Relaxed structures: MnGeO3

In MnGeO3, every Ge atom was replaced by Ti, Zr or Sn. Each began in the structure of MnGeO3, and the atoms and the lattice relaxed within its symmetry.

MnTiO3 (R-3), spin-polarized, relaxed in PBE+U (VASP):
{"group": "R-3", "cell": {"a": 5.231, "c": 14.51}, "sites": [["Mn", "6c", 0, 0, 0.3598], ["O", "18f", 0.0168, 0.3772, 0.4227], ["Ti", "6c", 0, 0, 0.151]]}

MnZrO3 (R-3), spin-polarized, relaxed in PBE+U (VASP):
{"group": "R-3", "cell": {"a": 5.472, "c": 14.616}, "sites": [["Mn", "6c", 0, 0, 0.359], ["O", "18f", 0.0154, 0.3075, 0.7537], ["Zr", "6c", 0, 0, 0.1452]]}

MnSnO3 (R-3), held on the lattice of MnGeO3, spin-polarized, relaxed in r2SCAN (VASP):
{"group": "R-3", "cell": {"a": 5.017, "c": 14.369}, "sites": [["Mn", "6c", 0, 0, 0.3555], ["O", "18f", 0.0072, 0.7012, 0.7522], ["Sn", "6c", 0, 0, 0.1503]]}

MnSnO3 (R-3), held on the lattice of MnGeO3, spin-polarized, relaxed in PBEsol (GPAW):
{"group": "R-3", "cell": {"a": 5.021, "c": 14.378}, "sites": [["Mn", "6c", 0, 0, 0.3555], ["O", "18f", 0.0062, 0.7008, 0.7518], ["Sn", "6c", 0, 0, 0.1499]]}

MnSnO3 (R-3), held on the lattice of MnGeO3, spin-polarized, relaxed in PBE+U (VASP):
{"group": "R-3", "cell": {"a": 5.107, "c": 14.545}, "sites": [["Mn", "6c", 0, 0, 0.356], ["O", "18f", 0.0091, 0.3059, 0.7523], ["Sn", "6c", 0, 0, 0.1501]]}
